Relaxed structures: BaAg4Sb2

One point defect at a time was put into BaAg4Sb2: Ag vacancy (10-fold site); Ag vacancy (7-fold site). The perfect cell has 28 atoms. Its lattice was held, and the atoms relaxed.

BaAg4Sb2 (R-3m), relaxed in PBEsol (VASP):
{"group": "R-3m", "cell": {"a": 4.709, "c": 25.954}, "sites": [["Ag", "6c", 0, 0, 0.1426], ["Ag", "6c", 0, 0, 0.4397], ["Ba", "3a", 0, 0, 0], ["Sb", "6c", 0, 0, 0.2504]]}

A neutral Ag vacancy (10-fold site) in BaAg4Sb2 (R-3m), 28-atom cell, relaxed in PBEsol (VASP):
{"group": "R3m", "cell": {"a": 9.419, "c": 25.954}, "sites": [["Ag", "3a", 0, 0, 0.0541], ["Ag", "3a", 0, 0, 0.3597], ["Ag", "3a", 0, 0, 0.9342], ["Ag", "9b", 0.0012, 0.5006, 0.6418], ["Ag", "9b", 0.0025, 0.5013, 0.0608], ["Ag", "9b", 0.0092, 0.5046, 0.3574], ["Ag", "9b", 0.1708, 0.3416, 0.2762], ["Ba", "3a", 0, 0, 0.5014], ["Ba", "9b", 0.0027, 0.5014, 0.5], ["Sb", "3a", 0, 0, 0.2528], ["Sb", "3a", 0, 0, 0.7442], ["Sb", "9b", 0.0003, 0.5001, 0.2504], ["Sb", "9b", 0.0016, 0.5008, 0.7504]]}

A neutral Ag vacancy (7-fold site) in BaAg4Sb2 (R-3m), 28-atom cell, relaxed in PBEsol (VASP):
{"group": "R3m", "cell": {"a": 9.419, "c": 25.954}, "sites": [["Ag", "3a", 0, 0, 0.1372], ["Ag", "3a", 0, 0, 0.5549], ["Ag", "3a", 0, 0, 0.8562], ["Ag", "9b", 0.0028, 0.5014, 0.5612], ["Ag", "9b", 0.0045, 0.5022, 0.4423], ["Ag", "9b", 0.0081, 0.504, 0.8591], ["Ag", "9b", 0.0303, 0.5152, 0.1399], ["Ba", "3a", 0, 0, 0.001], ["Ba", "9b", 0.1668, 0.3337, 0.3337], ["Sb", "3a", 0, 0, 0.2492], ["Sb", "3a", 0, 0, 0.7496], ["Sb", "9b", 0.0008, 0.5004, 0.2489], ["Sb", "9b", 0.1712, 0.3423, 0.0855]]}
